Relaxed structures: InVC2

The amount of Hf in strained InVC2 was varied, by putting it in place of one In atom in cells of 36 and 16 atoms. In each cell the atoms and the lattice normal to the strained plane relaxed.

InVC2 (Cm), under +1.5% of biaxial strain in the (11-20) plane (on the ordered crystal's own axes), relaxed in PBEsol (GPAW):
{"group": "Cm", "cell": {"a": 5.984, "b": 3.358, "c": 5.863, "beta": 109.89}, "sites": [["C", "2a", 0.3594, 0.5, 0.5841], ["C", "2a", 0.3887, 0, 0.1708], ["In", "2a", 0.0026, 0, 0.9981], ["V", "2a", 0.4993, 0, 0.4971]]}

Hf substituting for In in InVC2 (Cm), under +1.5% of biaxial strain in the (11-20) plane (on the ordered crystal's own axes), 11.1% Hf, relaxed in PBEsol (GPAW):
36
Lattice="-4.8454 -2.8127 -5.0165 4.8454 2.8127 -5.0165 7.8979 -5.6286 0" pbc="T T T"
V 4.976 -5.626 -8.365
C 4.718 -3.618 -8.36
In 6.857 -2.811 -8.353
C 1.206 -0.616 -8.405
C 5.755 -6.423 -6.687
In 7.886 -5.591 -6.698
C 2.227 -3.451 -6.7
C 8.12 -3.425 -6.682
V -1.918 -2.811 -6.669
V 3.926 -2.827 -6.691
C 3.683 -0.798 -6.697
In 5.826 0.011 -6.676
Hf 3.061 -8.413 -5.016
C 3.261 -6.292 -5.016
V 4.966 -5.643 -5.016
C -1.12 -3.608 -5.016
C 4.716 -3.626 -5.016
C 10.654 -3.589 -5.016
In 1.014 -2.784 -5.016
In 6.856 -2.804 -5.016
C 1.213 -0.61 -5.016
C 7.087 -0.633 -5.016
V 2.922 0.007 -5.016
V 8.781 -0.01 -5.016
C 8.12 -3.425 -3.351
V -1.918 -2.811 -3.364
In 5.826 0.011 -3.356
C 5.755 -6.423 -3.346
In 7.886 -5.591 -3.335
C 2.227 -3.451 -3.332
V 3.926 -2.827 -3.341
C 3.683 -0.798 -3.336
V 4.976 -5.626 -1.668
C 4.718 -3.618 -1.673
In 6.857 -2.811 -1.68
C 1.206 -0.616 -1.628

Hf substituting for In in InVC2 (Cm), under +1.5% of biaxial strain in the (11-20) plane (on the ordered crystal's own axes), 11.1% Hf, relaxed in rev-vdW-DF2 (CP2K) (doubtful):
36
Lattice="-4.8454 -2.8127 -5.1113 4.8454 2.8127 -5.1113 7.8979 -5.6286 0" pbc="T T T"
C 1.2 -0.6 -8.581
V 4.988 -5.621 -8.524
C 4.698 -3.618 -8.517
In 6.867 -2.822 -8.513
C 5.737 -6.422 -6.812
In 7.898 -5.601 -6.825
C 2.231 -3.442 -6.826
C 8.128 -3.417 -6.806
V -1.917 -2.807 -6.793
V 3.934 -2.824 -6.819
C 3.659 -0.8 -6.826
In 5.83 0.003 -6.804
Hf 3.07 -8.422 -5.111
C 3.268 -6.31 -5.111
V 4.974 -5.644 -5.111
C -1.145 -3.609 -5.111
C 4.692 -3.632 -5.111
C 10.658 -3.582 -5.111
In 1.015 -2.795 -5.111
In 6.858 -2.818 -5.111
C 1.222 -0.603 -5.111
C 7.092 -0.627 -5.111
V 2.933 0.013 -5.111
V 8.789 -0.006 -5.111
C 5.737 -6.422 -3.41
In 7.898 -5.601 -3.397
C 2.231 -3.442 -3.396
C 8.128 -3.417 -3.416
V -1.917 -2.807 -3.43
V 3.934 -2.824 -3.404
C 3.659 -0.8 -3.397
In 5.83 0.003 -3.419
V 4.988 -5.621 -1.699
C 4.698 -3.618 -1.705
In 6.867 -2.822 -1.71
C 1.2 -0.6 -1.642

Hf substituting for In in InVC2 (Cm), under +1.5% of biaxial strain in the (11-20) plane (on the ordered crystal's own axes), 25% Hf, relaxed in PBEsol (GPAW):
16
Lattice="0 0 6.6599 5.8629 -0.001 -3.3299 3.8279 5.6265 0" pbc="T T T"
V 2.928 0 -1.658
In 5.834 0.034 0
C 6.1 2.196 0
V 1.91 2.806 0
C 7.529 4.835 0
In 4.821 2.824 1.649
C 5.019 5.005 1.634
V 2.928 0 1.658
C 2.688 2.005 1.654
Hf 5.857 0.023 3.33
C 6.054 2.151 3.33
V 1.921 2.814 3.33
C 7.582 4.851 3.33
C 2.688 2.005 5.006
In 4.821 2.824 5.011
C 5.019 5.005 5.026
